Computed properties of HfRu2FeC (P4/mmm)

The starting structure is a calculated one from the Alexandria database (agm001623856).

Method
r2SCAN: meta-GGA DFT (VASP), gave the structure
PBEsol: plane-wave DFT (VASP), relaxed for itself
RPA@r2SCAN: random-phase approximation (VASP), at the r2SCAN geometry

Computing times, on virtual CPUs of a shared Intel Xeon server
Method | k-points | One run
r2SCAN (VASP) | 9×9×9 | not given
PBEsol (VASP) | 9×9×9 | not given
TM (VASP) | 9×9×9 | not given
rSCAN (GPAW) | 9×9×9 | 91 s on 4 CPUs
RPA@r2SCAN (VASP) | n/a | not given
PBEsol+DMFT (w2dynamics) | 16×14×14 | not given
One run is the wall time to compute the 5-atom cell from scratch, at fixed geometry with those k-points, plus any analysis of its bands, orbitals and charges, which differs between methods. The RPA's time for a cell covers about twenty starts of its program, on the primitive cell and several k-meshes, which count as one run. DMFT's k-points and times are for primitive cells, which can have fewer atoms, and one run covers its bands and all the iterations of its loop.

The properties listed below are for a state with no moment on Fe. The formation energy's elemental references include diamond-cubic C. The RPA's numerical error is about 5 meV per atom in a crystal with a clear gap and 15 in one without, or at times three times that, so it doesn't resolve smaller differences. Its formation energies count from magnetic elements whose own energies can be 0.1 to 0.2 eV per atom off. Optical values are for the mean permittivity over polarisations, from direct transitions, broadened by 0.1 eV or more, and lack excitons, local fields and phonons. They have a k-mesh of their own (22×22×22), which can leave them a few per cent off. Free electrons have Gaussian fillings of 0.2 eV here, and an assumed damping of 0.1 eV. In tests on known metals, the reflectance of orange or red light was typically 5 points off, but up to 30 in coloured ones such as copper and gold.

Properties
Method | Formation energy (eV/atom) | Volume per atom (Å³) | Reflectance at 589 nm (%) | Refractive index at 589 nm
r2SCAN | −0.272 | 12.60 | 48.3 | 4.91
PBEsol | −0.372 | 12.40 | 50.7 | 5.10
RPA@r2SCAN | −0.306 | n/a | n/a | n/a

It has no band gap in r2SCAN, and the states at the Fermi level are mainly Fe d and Ru d. In GPAW, PBEsol gives a refractive index at 589 nm of 4.68 (while in VASP it gives 5.10). The hybrid HSE06 in the program VASP has no result, as it failed a test of convergence. The hybrid HSE12 in the program VASP has no result, as it failed a test of convergence. Dynamical mean-field theory (PBEsol+DMFT in w2dynamics; U = 6.6 eV and J = 0.82 eV on Fe d; U = 4.7 eV and J = 0.62 eV on Ru d) describes the paramagnet at 600 K. Such results depend on U and J. The paramagnet is a Fermi liquid. It has a mass enhancement of 1.6 and no large unscreened d moment.

Stability
At 0 K, PBEsol finds no imaginary vibration at the zone centre.

Structure
The crystal is tetragonal (P4/mmm). Its primitive cell in POSCAR format:
HfRu2FeC
1.0
4.0528 0 0
0 4.0528 0
0 0 3.8357
C Fe Ru Hf
1 1 2 1
Direct
0.5 0.5 0.5
0.5 0.5 0
0 0.5 0.5
0.5 0 0.5
0 0 0